Relaxed structures: NbTe4

In NbTe4, one Nb atom in 6 was replaced by Rh or Ba. All runs used one cell of 30 atoms, in which the atoms and the lattice relaxed.

Rh substituting for Nb in NbTe4 (C2/c), 1 in 6, relaxed in PBEsol:
{"group": "C2", "cell": {"a": 15.876, "b": 9.187, "c": 11.886, "beta": 93.45}, "sites": [["Nb", "2b", 0, 0.2424, 0.5], ["Nb", "4c", 0.1582, 0.2458, 0.3404], ["Nb", "4c", 0.1846, 0.7558, 0.8137], ["Rh", "2a", 0, 0.7523, 0], ["Te", "4c", 0.0074, 0.3357, 0.729], ["Te", "4c", 0.0104, 0.6611, 0.774], ["Te", "4c", 0.0474, 0.0049, 0.3622], ["Te", "4c", 0.0552, 0.9719, 0.8509], ["Te", "4c", 0.1118, 0.484, 0.4752], ["Te", "4c", 0.1153, 0.538, 0.9657], ["Te", "4c", 0.1556, 0.1665, 0.1022], ["Te", "4c", 0.163, 0.8461, 0.0514], ["Te", "4c", 0.1676, 0.1539, 0.5714], ["Te", "4c", 0.1716, 0.8377, 0.587], ["Te", "4c", 0.2054, 0.491, 0.199], ["Te", "4c", 0.2248, 0.5101, 0.6867]]}

Ba substituting for Nb in NbTe4 (C2/c), 1 in 6, relaxed in PBEsol:
{"group": "C2", "cell": {"a": 15.97, "b": 9.119, "c": 12.807, "beta": 101.33}, "sites": [["Ba", "2a", 0, 0.8204, 0], ["Nb", "2b", 0, 0.251, 0.5], ["Nb", "4c", 0.1408, 0.247, 0.3504], ["Nb", "4c", 0.2118, 0.7507, 0.7891], ["Te", "4c", 0.0292, 0.6639, 0.7289], ["Te", "4c", 0.0297, 0.0111, 0.3699], ["Te", "4c", 0.03, 0.3423, 0.7208], ["Te", "4c", 0.0999, 0.992, 0.8219], ["Te", "4c", 0.1119, 0.4878, 0.4803], ["Te", "4c", 0.126, 0.125, 0.1399], ["Te", "4c", 0.1396, 0.5508, 0.9317], ["Te", "4c", 0.1741, 0.4819, 0.2109], ["Te", "4c", 0.1747, 0.1574, 0.5684], ["Te", "4c", 0.1826, 0.8389, 0.5768], ["Te", "4c", 0.2255, 0.8152, 0.0123], ["Te", "4c", 0.2483, 0.0004, 0.3186]]}
